Relaxed structures: Nb2W3C2N3

The amount of Hf in Nb2W3C2N3 was varied, by putting it in place of one Nb atom (next to 6 C) in cells of 40 and 20 atoms. In each cell the atoms and the lattice relaxed.

Hf substituting for Nb (next to 6 C) in Nb2W3C2N3 (P3m1), 12.5% Hf, relaxed in PBEsol (VASP):
{"group": "P3m1", "cell": {"a": 5.838, "c": 14.246}, "sites": [["C", "1a", 0, 0, 0.392], ["C", "1a", 0, 0, 0.6066], ["C", "3d", 0.0023, 0.5012, 0.3898], ["C", "3d", 0.0025, 0.5012, 0.6088], ["Hf", "1c", "2/3", "1/3", 0.4997], ["N", "1a", 0, 0, 0.0045], ["N", "1a", 0, 0, 0.1964], ["N", "1a", 0, 0, 0.8008], ["N", "3d", 0, 0.5, 0.0045], ["N", "3d", 0.0007, 0.5003, 0.8009], ["N", "3d", 0.0007, 0.5003, 0.1964], ["Nb", "1c", "2/3", "1/3", 0.9014], ["Nb", "3d", 0.1666, 0.3333, 0.9013], ["Nb", "3d", 0.1667, 0.3334, 0.4996], ["W", "1c", "2/3", "1/3", 0.0996], ["W", "1c", "2/3", "1/3", 0.2974], ["W", "1c", "2/3", "1/3", 0.7017], ["W", "3d", 0.1666, 0.3333, 0.0996], ["W", "3d", 0.1671, 0.3342, 0.2978], ["W", "3d", 0.1671, 0.3342, 0.7013]]}

Hf substituting for Nb (next to 6 C) in Nb2W3C2N3 (P3m1), 25% Hf, relaxed in PBEsol (VASP):
20
Lattice="1.4616 -2.5316 0 -2.9233 0 0 0 0 -28.5226" pbc="T T T"
Nb 0 0 -27.09
N 0 -1.688 -25.656
W 0 0 -24.242
C 0 -1.688 -22.908
Nb 0 0 -21.386
C 0 -1.688 -19.854
W 0 0 -18.528
N 0 -1.688 -17.088
W 0 0 -15.707
N 0 -1.688 -14.355
Nb 0 0 -12.884
N 0 -1.688 -11.461
W 0 0 -10.037
C 0 -1.688 -8.726
Hf 0 0 -7.127
C 0 -1.688 -5.518
W 0 0 -4.214
N 0 -1.688 -2.763
W 0 0 -1.39
N 0 -1.688 -0.031
